Relaxed structures: FeTe

In FeTe, every Fe atom was replaced by Ni, Zn or Cd. Each began in the structure of FeTe, and the atoms and the lattice relaxed within its symmetry.

NiTe (Cmcm), relaxed in PBEsol (VASP):
{"group": "Cmcm", "cell": {"a": 3.969, "b": 6.883, "c": 5.182}, "sites": [["Ni", "4a", 0, 0, 0], ["Te", "4c", 0, 0.3334, 0.25]]}

ZnTe (Cmcm), unstable to distortion according to a learned potential, relaxed in PBEsol (VASP):
{"group": "Cmcm", "cell": {"a": 3.994, "b": 6.949, "c": 6.596}, "sites": [["Te", "4c", 0, 0.3332, 0.25], ["Zn", "4a", 0, 0, 0]]}

CdTe (P63/mmc), unstable to distortion according to a learned potential, relaxed in PBEsol (VASP):
{"group": "P6_3/mmc", "cell": {"a": 4.246, "c": 7.018}, "sites": [["Cd", "2a", 0, 0, 0], ["Te", "2c", "1/3", "2/3", 0.25]]}

ZnTe (Cmcm), held on the lattice of FeTe, relaxed in PBEsol (VASP):
{"group": "Cmcm", "cell": {"a": 3.825, "b": 6.651, "c": 5.258}, "sites": [["Te", "4c", 0, 0.3329, 0.25], ["Zn", "4a", 0, 0, 0]]}
